Tetragonal AgAuCuPSe4 from first principles

This crystal was derived from Ag2CuPSe4 (I-4) by replacing 50% of the Ag by Au in an ordered pattern.

We optimised the atoms and lattice with plane-wave r2SCAN in our DFT code, keeping the symmetry. For comparison we relaxed it with the hybrid HSE06 (VASP), PBEsol (our DFT code) and the machine-learned potential MACE-MPA-0.

Computing times, on virtual CPUs of a shared AMD EPYC server
Method | k-points | One run
r2SCAN (our DFT code) | 6×6×6 | 85 s on 1 CPU
r2SCAN (VASP) | 6×6×6 | not given
PBEsol (our DFT code) | 6×6×6 | 56 s on 1 CPU
LAK (VASP) | 6×6×6 | not given
MS-PBEl (VASP) | 6×6×6 | not given
SCAN0 (VASP) | 3×3×3 | not given
HSE06 (VASP) | 3×3×3 | not given
MACE-MPA-0 | n/a | under 1 s on 1 CPU
One run is the wall time to compute the 8-atom cell from scratch, at fixed geometry with those k-points, plus any analysis of its bands, orbitals and charges, which differs between methods. Semilocal runs correct the energies, forces and stresses of SCAN0 (VASP) and HSE06 (VASP) for a coarse k-mesh, and a single run's time leaves them out.

A machine-learned potential finds that this structure, once disturbed, distorts and gains at least 9 meV per atom. The formation energy's elemental references include orthorhombic P. The HSE06 k-mesh is coarse, which can put its gap about 0.1 eV off.

{"space_group": "I-4 (No. 82)", "abc_angstrom": [5.909, 5.909, 10.601], "angles": [90, 90, 90], "sites": [["P", "2c", 0, 0.5, 0.25], ["Cu", "2b", 0, 0, 0.5], ["Se", "8g", 0.206, 0.2656, 0.3739], ["Au", "2a", 0, 0, 0], ["Ag", "2d", 0.5, 0, 0.25]]}

Cu has 4 Se at 2.39 Å; Ag has 4 Se at 2.68 Å; P has 4 Se at 2.26 Å.

Method | Band gap (eV) | Formation energy (eV/atom) | Volume per atom (Å³) | Harmonic-mean electron mass (m_e)
r2SCAN | 0.22 | −0.099 | 23.14 | n/a
HSE06 | 1.02 | −0.154 | 23.36 | 0.102
PBEsol | 0.00 | −0.035 | 22.55 | n/a
MACE-MPA-0 | n/a | −0.083 | 23.81 | n/a

The r2SCAN gap is so narrow that the bands may be crossed or inverted. SCAN0 typically makes a semiconductor's gap 0.7 eV too wide. The hybrid SCAN0 in the program VASP disagrees on the band gap, giving 1.88 eV.

At 0 K, r2SCAN finds it unstable, with imaginary vibration at the zone centre (down to 29i cm⁻¹).